Zr4Fe2Ni2BiSb3 (C2)

This crystal was derived from Zr2FeNiBi2 (I-42d) by replacing 75% of the Bi by Sb in an ordered pattern.

HSE06: hybrid DFT (our DFT code), gave the structure
r2SCAN: meta-GGA DFT (our DFT code), relaxed for itself
AM05+U: plane-wave DFT (VASP; U = 5.3 eV on Fe d, U = 6.2 eV on Ni d), at the HSE06 geometry

Computing times, on virtual CPUs of a shared AMD EPYC server
Method | k-points | One run
HSE06 (our DFT code) | 3×3×3 | 87 s on 2 CPUs
r2SCAN (our DFT code) | 5×5×5 | 2.6 min on 1 CPU
AM05+U (VASP) | 5×5×5 | not given
PBEsol+DMFT (w2dynamics) | 6×6×6 | not given
One run is the wall time to compute the 12-atom cell from scratch, at fixed geometry with those k-points, plus any analysis of its bands, orbitals and charges, which differs between methods. Semilocal runs correct the energies, forces and stresses of HSE06 (our DFT code) for a coarse k-mesh, and a single run's time leaves them out. DMFT's k-points and times are for primitive cells, which can have fewer atoms, and one run covers its bands and all the iterations of its loop.

The properties listed below are for a state with no moment on Fe or Ni. Spin-orbit coupling is left out of the properties listed below, though the crystal holds Bi and Sb. The HSE06 k-mesh is coarse, which can put its gap about 0.05 eV off.

{"space_group": "C2 (No. 5)", "abc_angstrom": [13.581, 6.089, 6.089], "angles": [90, 116.47, 90], "sites": [["Fe", "4c", 0.1264, 0.1301, 0.3714], ["Ni", "4c", 0.3733, 0.1211, 0.1193], ["Zr", "4c", 0.2481, 0.3743, 0.2568], ["Zr", "2a", 0, 0.8844, 0], ["Zr", "2b", 0, 0.3675, 0.5], ["Sb", "4c", 0.25, 0.3745, 0.7477], ["Sb", "2a", 0, 0.373, 0], ["Bi", "2b", 0, 0.8752, 0.5]]}

Band gap (eV): HSE06 gives 0.91, r2SCAN gives 0.69, AM05+U gives 0.37
Formation energy (eV/atom): HSE06 gives −0.525, r2SCAN gives −0.599
Volume per atom (Å³): HSE06 gives 18.78, r2SCAN gives 19.10
Harmonic-mean electron mass (m_e): r2SCAN gives 0.876
Harmonic-mean hole mass (m_e): r2SCAN gives 1.34

In HSE06 the gap is indirect. Dynamical mean-field theory (PBEsol+DMFT in w2dynamics; U = 6.6 eV and J = 0.82 eV on Fe d; U = 8.5 eV and J = 0.93 eV on Ni d; a static U of 2 eV on Sb p) describes the paramagnet at 600 K. Such results depend on U and J, and a gap is typically 0.6 eV off. The paramagnet is an insulator, whose states are 60% Fe and Ni d just below the gap and 40% just above. It has a gap of about 0.4 eV and no large unscreened d moment.

At 0 K, HSE06 finds no imaginary vibration at the zone centre.